Relaxed structures: Cr4Al13Si4

In Cr4Al13Si4, one Si atom in 8 was replaced by Ni, As or Sn. All runs used one cell of 42 atoms, in which the atoms and the lattice relaxed.

Cr4Al13Si4 (I-4m2), spin-polarized, relaxed in PBEsol:
{"group": "I-4m2", "cell": {"a": 7.654, "c": 10.823}, "sites": [["Al", "2a", 0, 0, 0], ["Al", "4e", 0, 0, 0.3089], ["Al", "4f", 0, 0.5, 0.0585], ["Al", "8g", 0.191, 0.191, 0.5], ["Al", "8h", 0.1915, 0.3085, 0.25], ["Cr", "8i", 0, 0.3161, 0.6581], ["Si", "8i", 0, 0.2556, 0.8723]]}

Cr4Al13Si4 (I-4m2), spin-polarized, relaxed in r2SCAN (doubtful):
{"group": "I-4m2", "cell": {"a": 7.665, "c": 10.838}, "sites": [["Al", "2a", 0, 0, 0], ["Al", "4e", 0, 0, 0.3094], ["Al", "4f", 0, 0.5, 0.0583], ["Al", "8g", 0.1905, 0.1905, 0.5], ["Al", "8h", 0.1916, 0.3084, 0.25], ["Cr", "8i", 0, 0.3161, 0.6581], ["Si", "8i", 0, 0.255, 0.8725]]}

Cr4Al13Si4 (I-4m2), spin-polarized, relaxed in HSE06 (doubtful):
{"group": "I-4m2", "cell": {"a": 7.656, "c": 10.826}, "sites": [["Al", "2a", 0, 0, 0], ["Al", "4e", 0, 0, 0.3097], ["Al", "4f", 0, 0.5, 0.0582], ["Al", "8g", 0.1903, 0.1903, 0.5], ["Al", "8h", 0.1918, 0.3082, 0.25], ["Cr", "8i", 0, 0.3154, 0.6577], ["Si", "8i", 0, 0.2564, 0.8718]]}

Ni substituting for Si in Cr4Al13Si4 (I-4m2), 1 in 8, spin-polarized, relaxed in PBEsol:
42
Lattice="0.0593 -5.4301 5.4301 0 -5.3865 -5.3865 10.8101 -0.0592 0.0592" pbc="T T T"
Cr 7.107 -3.721 -3.639
Al 5.396 -5.433 -3.309
Al 2.656 -4.915 -2.74
Al 8.136 -6.042 -2.647
Al 4.729 -2.76 -2.627
Al 0.062 -5.408 -2.211
Cr 9.132 -3.715 -1.672
Cr 7.107 -1.747 -1.666
Cr 1.803 -7.173 -1.624
Si 4.078 -6.819 -1.29
Si 6.815 -4.059 -1.327
Al 8.14 -8.139 -0.581
Al 2.656 -2.646 -0.472
Al 2.037 -5.391 0.005
Al 8.853 -5.429 0.043
Al 0.062 -3.175 0.021
Al 5.396 -2.078 0.046
Al 5.433 -8.836 0.098
Al 10.847 -7.508 0.056
Al 5.479 -5.456 0.07
Al 0.038 -0.077 0.077
Al 3.177 -0.068 0.068
Al 2.734 -8.134 0.69
Al 8.136 -2.739 0.655
Si 9.479 -9.46 1.42
Si 4.078 -4.096 1.433
Ni 1.378 -1.372 1.372
Si 6.822 -6.846 1.459
Cr 9.134 -7.149 1.762
Cr 1.803 -3.762 1.786
Cr 3.767 -1.813 1.813
Al 10.847 -5.443 2.122
Al 0.673 -8.114 2.727
Al 2.734 -6.076 2.747
Al 10.336 -2.659 2.659
Al 8.14 -4.805 2.752
Al 6.059 -2.757 2.757
Al 5.433 -5.484 3.449
Cr 3.731 -3.773 3.773
Si 9.479 -6.807 4.074
Si 1.372 -4.064 4.064
Al 7.549 -5.46 5.46

As substituting for Si in Cr4Al13Si4 (I-4m2), 1 in 8, spin-polarized, relaxed in PBEsol:
42
Lattice="-0.0271 -5.4067 5.4067 0 -5.4323 -5.4323 10.8309 0.0271 -0.0271" pbc="T T T"
Si 9.45 -4.038 -4.033
Cr 7.13 -3.7 -3.733
Al 5.411 -5.41 -3.37
Al 8.1 -6.058 -2.731
Al 2.718 -4.729 -2.721
Al 0.639 -2.726 -2.707
Al 10.797 -5.401 -2.037
Cr 1.687 -7.124 -1.745
Cr 9.095 -3.707 -1.725
Cr 7.13 -1.699 -1.732
Si 4.014 -6.786 -1.435
Si 6.777 -4.02 -1.412
Si 9.45 -1.4 -1.394
Al 2.718 -2.712 -0.703
Al 8.118 -8.127 -0.648
Al 5.408 -8.731 -0.046
Al -0.007 -7.505 -0.001
Al 2.086 -5.413 -0.019
Al 5.387 -5.401 -0.031
Al 8.717 -5.415 -0.017
Al 10.797 -3.395 -0.031
Al 5.411 -2.063 -0.022
Al 7.478 0.009 -0.009
Al 2.705 -8.11 0.602
Al 8.1 -2.701 0.625
As 1.329 -1.347 1.347
Si 6.787 -6.784 1.352
Si 4.014 -3.998 1.353
Cr 9.11 -7.122 1.689
Cr 1.687 -3.687 1.691
Cr 3.672 -1.673 1.673
Al -0.007 -5.432 2.073
Al 4.766 -8.092 2.66
Al 2.705 -6.034 2.678
Al 8.118 -4.784 2.695
Al 6.049 -2.683 2.683
Al 10.129 -2.728 2.728
Al 5.408 -5.387 3.299
Cr 3.705 -3.668 3.668
Si 1.4 -4.017 4.017
Al 10.75 -5.314 5.314
Al 3.399 -5.369 5.369

As substituting for Si in Cr4Al13Si4 (I-4m2), 1 in 8, spin-polarized, relaxed in r2SCAN (doubtful):
42
Lattice="-0.0265 -5.4143 5.4143 0 -5.439 -5.439 10.846 0.0265 -0.0265" pbc="T T T"
Si 9.466 -4.045 -4.045
Cr 7.139 -3.704 -3.737
Al 5.421 -5.418 -3.375
Al 8.116 -6.065 -2.737
Al 2.726 -4.734 -2.721
Al 0.639 -2.73 -2.709
Al 10.81 -5.409 -2.033
Cr 1.691 -7.133 -1.744
Cr 9.11 -3.709 -1.73
Cr 7.139 -1.702 -1.735
Si 4.024 -6.792 -1.429
Si 6.788 -4.029 -1.41
Si 9.466 -1.394 -1.394
Al 8.126 -8.136 -0.651
Al 2.726 -2.718 -0.705
Al 5.416 -8.746 -0.045
Al -0.009 -7.51 -0.001
Al 2.085 -5.421 -0.018
Al 5.397 -5.407 -0.032
Al 8.73 -5.42 -0.019
Al 10.81 -3.406 -0.03
Al 5.421 -2.064 -0.021
Al 7.484 0.009 -0.009
Al 2.706 -8.125 0.606
Al 8.116 -2.702 0.626
As 1.334 -1.345 1.345
Si 6.789 -6.789 1.35
Si 4.024 -4.01 1.353
Cr 9.119 -7.13 1.691
Cr 1.691 -3.695 1.694
Cr 3.684 -1.679 1.679
Al -0.009 -5.438 2.071
Al 4.772 -8.105 2.666
Al 2.706 -6.045 2.686
Al 8.126 -4.788 2.696
Al 6.059 -2.687 2.687
Al 10.14 -2.731 2.731
Al 5.416 -5.394 3.307
Cr 3.705 -3.674 3.674
Si 1.392 -4.027 4.027
Al 10.768 -5.327 5.327
Al 3.416 -5.378 5.378

Sn substituting for Si in Cr4Al13Si4 (I-4m2), 1 in 8, spin-polarized, relaxed in PBEsol:
42
Lattice="-0.0271 -5.4245 5.4245 0 -5.4588 -5.4588 10.8827 0.027 -0.027" pbc="T T T"
Si 9.464 -4.023 -4.042
Cr 7.145 -3.715 -3.737
Al 5.46 -5.449 -3.373
Al 8.171 -6.078 -2.755
Al 2.759 -4.776 -2.701
Al 0.631 -2.75 -2.709
Al 10.855 -5.437 -2.004
Cr 1.73 -7.151 -1.712
Cr 9.154 -3.723 -1.736
Cr 7.145 -1.721 -1.743
Si 4.05 -6.832 -1.423
Si 6.825 -4.044 -1.415
Si 9.464 -1.417 -1.436
Al 8.147 -8.145 -0.661
Al 2.759 -2.758 -0.683
Al 5.439 -8.77 -0.046
Al -0.007 -7.531 0.002
Al 2.101 -5.458 -0.001
Al 5.424 -5.428 -0.031
Al 8.741 -5.433 -0.025
Al 10.855 -3.455 -0.022
Al 5.46 -2.086 -0.01
Al 7.511 0.009 -0.009
Al 2.707 -8.176 0.6
Al 8.171 -2.703 0.619
Sn 1.231 -1.214 1.214
Si 6.804 -6.817 1.358
Si 4.05 -4.036 1.374
Cr 9.124 -7.133 1.674
Cr 1.73 -3.747 1.692
Cr 3.764 -1.711 1.711
Al -0.007 -5.461 2.073
Al 4.792 -8.132 2.673
Al 2.707 -6.059 2.717
Al 8.147 -4.798 2.686
Al 6.078 -2.704 2.704
Al 10.205 -2.74 2.74
Al 5.439 -5.413 3.311
Cr 3.726 -3.7 3.7
Si 1.419 -4.009 4.009
Al 10.595 -5.137 5.137
Al 3.489 -5.407 5.407

Sn substituting for Si in Cr4Al13Si4 (I-4m2), 1 in 8, spin-polarized, relaxed in r2SCAN (doubtful):
42
Lattice="-0.0144 -5.4412 5.4412 0 -5.4616 -5.4616 10.9004 0.0144 -0.0144" pbc="T T T"
Si 9.481 -4.032 -4.041
Cr 7.16 -3.723 -3.734
Al 5.472 -5.461 -3.372
Al 8.182 -6.089 -2.75
Al 2.773 -4.786 -2.695
Al 0.634 -2.742 -2.72
Al 10.879 -5.452 -1.985
Cr 1.733 -7.165 -1.711
Cr 9.177 -3.736 -1.726
Cr 7.16 -1.728 -1.738
Si 4.065 -6.846 -1.404
Si 6.839 -4.06 -1.402
Si 9.481 -1.42 -1.429
Al 2.773 -2.767 -0.675
Al 8.169 -8.175 -0.639
Al 5.454 -8.803 -0.023
Al 0.003 -7.544 0.013
Al 2.102 -5.471 0.009
Al 8.774 -5.451 -0.01
Al 5.443 -5.445 -0.016
Al 10.879 -3.476 -0.01
Al 5.472 -2.09 -0.001
Al 7.524 0 0
Al 2.716 -8.189 0.622
Al 8.182 -2.712 0.628
Sn 1.235 -1.215 1.215
Si 6.819 -6.836 1.375
Si 4.065 -4.057 1.385
Cr 9.143 -7.155 1.693
Cr 1.733 -3.75 1.703
Cr 3.771 -1.723 1.723
Al 0.003 -5.474 2.083
Al 4.812 -8.165 2.703
Al 2.716 -6.083 2.728
Al 8.169 -4.823 2.713
Al 6.095 -2.718 2.718
Al 10.234 -2.761 2.761
Al 5.454 -5.438 3.341
Cr 3.739 -3.721 3.721
Si 1.424 -4.025 4.025
Al 10.63 -5.171 5.171
Al 3.509 -5.428 5.428
